Relaxed structures: KSmF4

Films of KSmF4 with (001) faces were cut to different thicknesses. Each has the bulk's composition, and bare surfaces. The in-plane lattice was held at the bulk's, and all atoms relaxed.

KSmF4 (Pnma), spin-polarized, relaxed in PBEsol:
{"group": "Pnma", "cell": {"a": 6.166, "b": 3.674, "c": 15.322}, "sites": [["F", "4c", 0.0008, 0.25, 0.942], ["F", "4c", 0.0927, 0.25, 0.1919], ["F", "4c", 0.1065, 0.25, 0.6335], ["F", "4c", 0.1352, 0.25, 0.4609], ["K", "4c", 0.2229, 0.25, 0.7991], ["Sm", "4c", 0.2488, 0.75, 0.5603]]}

The (001) surface of KSmF4 (Pnma), 7.7 Å film, spin-polarized, relaxed in PBEsol:
12
Lattice="6.1658 0 0 0 3.6744 0 0 0 19.158" pbc="T T F"
F 3.43 0.919 6.708
K 1.736 2.756 6.683
F 5.497 2.756 7.481
Sm 4.618 0.919 8.59
F 3.097 2.756 8.74
F 0.822 0.919 8.968
F 5.344 2.756 10.19
F 3.069 0.919 10.418
Sm 1.548 2.756 10.568
F 0.669 0.919 11.677
K 4.429 0.919 12.475
F 2.736 2.756 12.45

The (001) surface of KSmF4 (Pnma), 15.3 Å film, spin-polarized, relaxed in PBEsol:
24
Lattice="6.1658 0 0 0 3.6744 0 0 0 26.8187" pbc="T T F"
F 3.443 0.919 6.721
K 1.751 2.756 6.674
F 5.505 2.756 7.464
Sm 4.639 0.919 8.598
F 3.113 2.756 8.744
F 0.864 0.919 8.92
F 5.376 2.756 10.125
F 3.103 0.919 10.475
Sm 1.553 2.756 10.515
F 0.664 0.919 11.613
F 2.517 2.756 12.538
K 4.466 0.919 12.653
K 1.383 0.919 14.166
F 5.6 2.756 14.281
F 3.747 0.919 15.206
F 0.02 0.919 16.344
Sm 4.636 2.756 16.303
F 2.293 2.756 16.694
F 3.947 0.919 17.899
F 0.03 2.756 18.074
Sm 1.556 0.919 18.221
F 2.422 2.756 19.355
F 0.36 0.919 20.097
K 4.834 2.756 20.145
